Computed properties of Mg3HgZn3S7 (R3m)

Mg3HgZn3S7 was modelled from Cd3HgZn3S7 (R3m; itself made from CdS by substitution) by replacing Cd by Mg.

Method
The geometry is from HSE06 (VASP, 450 eV cutoff) under symmetry constraints. Values from r2SCAN (VASP) and the machine-learned potential PET-OMat-S follow a separate relaxation.

Computing times, on virtual CPUs of a shared Intel Xeon server
Method | k-points | One run
HSE06 (VASP) | 3×3×3 | 5.2 min on 16 CPUs
r2SCAN (VASP) | 8×8×8 | 8.2 min on 12 CPUs
OFR2 (VASP) | 8×8×8 | 3.4 min on 8 CPUs
PET-OMat-S | n/a | under 1 s on 1 CPU
One run is the wall time to compute the 14-atom cell from scratch, at fixed geometry with those k-points, plus any analysis of its bands, orbitals and charges, which differs between methods. Semilocal runs correct the energies, forces and stresses of HSE06 (VASP) for a coarse k-mesh, and a single run's time leaves them out.

Spin-orbit coupling is left out of the properties listed below, though the crystal holds Hg. The formation energy's elemental references include the S8 molecule. The HSE06 k-mesh is coarse, which can put its gap about 0.1 eV off.

Properties
Property | Method and value
Band gap (eV) | HSE06 gives 2.27, r2SCAN gives 1.66
Formation energy (eV/atom) | HSE06 gives −1.080, r2SCAN gives −1.134, PET-OMat-S gives −0.956
Volume per atom (Å³) | HSE06 gives 21.91, r2SCAN gives 21.69, PET-OMat-S gives 22.35
Bulk modulus (GPa) | PET-OMat-S gives 58

In HSE06 the gap is direct; the valence edge is mainly S p.

Stability
At 0 K, PET-OMat-S finds no imaginary vibration in a supercell of 56 atoms.

Structure
The crystal is trigonal (R3m). Its primitive cell in POSCAR format:
Mg3HgZn3S7
1.0
-3.9517 0 0
1.9759 -3.4223 0
1.9759 1.1408 22.6774
S Zn Mg Hg
7 3 3 1
Direct
0.9355 0.9677 0.9032
0.506 0.253 0.759
0.0667 0.5334 0.6001
0.6373 0.8186 0.4559
0.2131 0.1066 0.3197
0.7834 0.3917 0.1751
0.3593 0.6797 0.039
0.0045 0.0023 0.0068
0.2821 0.1411 0.4232
0.4283 0.7142 0.1425
0.5778 0.2889 0.8668
0.7094 0.8547 0.5641
0.8555 0.4277 0.2832
0.1411 0.5705 0.7116